Relaxed structures: RuCo2CuAl4

In RuCo2CuAl4, every Ru atom was replaced by Ni or Mo. Each began in the structure of RuCo2CuAl4, and the atoms and the lattice relaxed within its symmetry.

RuCo2CuAl4 (R-3m), relaxed in PBEsol (VASP):
{"group": "R-3m", "cell": {"a": 4.102, "c": 20.082}, "sites": [["Al", "6c", 0, 0, 0.1254], ["Al", "6c", 0, 0, 0.3753], ["Co", "6c", 0, 0, 0.2511], ["Cu", "3a", 0, 0, 0], ["Ru", "3b", 0, 0, 0.5]]}

RuCo2CuAl4 (R-3m), relaxed in LDA (GPAW):
{"group": "R-3m", "cell": {"a": 4.067, "c": 19.914}, "sites": [["Al", "6c", 0, 0, 0.1251], ["Al", "6c", 0, 0, 0.3751], ["Co", "6c", 0, 0, 0.2511], ["Cu", "3a", 0, 0, 0], ["Ru", "3b", 0, 0, 0.5]]}

RuCo2CuAl4 (R-3m), relaxed in rSCAN (GPAW):
{"group": "R-3m", "cell": {"a": 4.108, "c": 20.116}, "sites": [["Al", "6c", 0, 0, 0.1255], ["Al", "6c", 0, 0, 0.3754], ["Co", "6c", 0, 0, 0.2512], ["Cu", "3a", 0, 0, 0], ["Ru", "3b", 0, 0, 0.5]]}

RuCo2CuAl4 (R-3m), relaxed in r2SCAN-L (VASP):
{"group": "R-3m", "cell": {"a": 4.112, "c": 20.141}, "sites": [["Al", "6c", 0, 0, 0.1253], ["Al", "6c", 0, 0, 0.3753], ["Co", "6c", 0, 0, 0.2512], ["Cu", "3a", 0, 0, 0], ["Ru", "3b", 0, 0, 0.5]]}

NiCo2CuAl4 (R-3m), relaxed in PBEsol (VASP):
{"group": "R-3m", "cell": {"a": 4.05, "c": 19.896}, "sites": [["Al", "6c", 0, 0, 0.1259], ["Al", "6c", 0, 0, 0.376], ["Co", "6c", 0, 0, 0.2488], ["Cu", "3a", 0, 0, 0], ["Ni", "3b", 0, 0, 0.5]]}

MoCo2CuAl4 (R-3m), relaxed in PBEsol (VASP):
{"group": "R-3m", "cell": {"a": 4.154, "c": 20.367}, "sites": [["Al", "6c", 0, 0, 0.1217], ["Al", "6c", 0, 0, 0.3729], ["Co", "6c", 0, 0, 0.25], ["Cu", "3a", 0, 0, 0], ["Mo", "3b", 0, 0, 0.5]]}

MoCo2CuAl4 (R-3m), relaxed in LDA (GPAW):
{"group": "R-3m", "cell": {"a": 4.116, "c": 20.189}, "sites": [["Al", "6c", 0, 0, 0.1213], ["Al", "6c", 0, 0, 0.3726], ["Co", "6c", 0, 0, 0.2498], ["Cu", "3a", 0, 0, 0], ["Mo", "3b", 0, 0, 0.5]]}

MoCo2CuAl4 (R-3m), relaxed in rSCAN (GPAW):
{"group": "R-3m", "cell": {"a": 4.158, "c": 20.426}, "sites": [["Al", "6c", 0, 0, 0.122], ["Al", "6c", 0, 0, 0.3734], ["Co", "6c", 0, 0, 0.2514], ["Cu", "3a", 0, 0, 0], ["Mo", "3b", 0, 0, 0.5]]}

MoCo2CuAl4 (R-3m), relaxed in r2SCAN-L (VASP):
{"group": "R-3m", "cell": {"a": 4.16, "c": 20.459}, "sites": [["Al", "6c", 0, 0, 0.1217], ["Al", "6c", 0, 0, 0.3732], ["Co", "6c", 0, 0, 0.2514], ["Cu", "3a", 0, 0, 0], ["Mo", "3b", 0, 0, 0.5]]}
